Relaxed structures: HfZrO4

In HfZrO4, one Zr atom in 4 was replaced by Sc, Cu or Y. All runs used one cell of 24 atoms, in which the atoms and the lattice relaxed.

Sc substituting for Zr in HfZrO4 (P21), 1 in 4, spin-polarized, relaxed in PBE (Quantum ESPRESSO):
24
Lattice="4.2946 0.001 5.2429 -5.2063 5.2083 0.0169 -5.2089 -5.2108 0.017" pbc="T T T"
Zr -6.698 -2.393 0.237
Sc -6.678 2.799 0.256
O -4.956 -3.492 0.521
O -4.935 1.691 0.535
O -3.093 -1.265 1.245
O -3.063 3.92 1.216
O -2.569 1.269 1.432
O -7.827 1.236 1.468
O -5.9 -1.693 2.14
O -0.694 -1.682 2.14
Hf -4.156 -2.818 2.406
Hf -4.181 2.395 2.421
Hf -7.162 -0.235 2.89
Hf -1.95 -0.207 2.851
O -5.447 0.928 3.148
O -0.212 0.916 3.13
O -3.524 -1.351 3.842
O 1.666 -1.323 3.8
O -3.073 1.316 4.03
O -3.047 -3.878 4.057
O -1.173 -0.889 4.749
O -1.154 4.318 4.747
Zr 0.588 0.195 5.045
Zr -4.627 0.223 5.051

Cu substituting for Zr in HfZrO4 (P21), 1 in 4, spin-polarized, relaxed in PBE (Quantum ESPRESSO):
24
Lattice="4.289 -0.0831 5.3104 -5.2042 5.2157 -0.0623 -5.1222 -5.1343 0.0343" pbc="T T T"
Zr -6.564 -2.299 0.199
Cu -6.54 2.711 0.421
O -4.933 -3.512 0.622
O -4.958 1.688 0.558
O -2.911 -1.36 1.103
O -3.025 3.859 1.109
O -7.77 1.227 1.482
O -2.655 1.225 1.465
O -5.749 -1.569 2.043
O -0.672 -1.682 2.067
Hf -4.106 -2.79 2.436
Hf -4.158 2.387 2.436
Hf -1.899 -0.185 2.835
Hf -7.053 -0.235 2.888
O -0.246 0.959 3.208
O -5.376 0.959 3.251
O 1.535 -1.203 3.658
O -3.46 -1.256 3.78
O -2.977 -3.818 4.136
O -3.01 1.443 4.169
O -1.081 -0.992 4.654
O -1.204 4.182 4.702
Zr 0.619 0.123 5.033
Zr -4.583 0.198 5.107

Y substituting for Zr in HfZrO4 (P21), 1 in 4, relaxed in PBE (Quantum ESPRESSO):
24
Lattice="4.3448 0.0139 5.2933 -5.2439 5.2286 0.0112 -5.2731 -5.2572 0.007" pbc="T T T"
Zr -6.772 -2.433 0.221
Y -6.747 2.764 0.232
O -5.008 -3.514 0.525
O -4.887 1.641 0.587
O -3.074 3.924 1.198
O -3.158 -1.248 1.289
O -2.522 1.271 1.445
O -7.964 1.197 1.49
O -5.967 -1.7 2.138
O -0.648 -1.658 2.199
Hf -4.235 -2.846 2.438
Hf -4.182 2.391 2.428
Hf -7.23 -0.235 2.886
Hf -1.958 -0.225 2.881
O -5.529 0.969 3.158
O -0.24 0.963 3.197
O 1.7 -1.314 3.795
O -3.542 -1.389 3.869
O -3.15 1.253 4.007
O -3.099 -3.916 4.09
O -1.117 4.403 4.733
O -1.176 -0.894 4.791
Zr -4.696 0.197 5.07
Zr 0.618 0.195 5.091
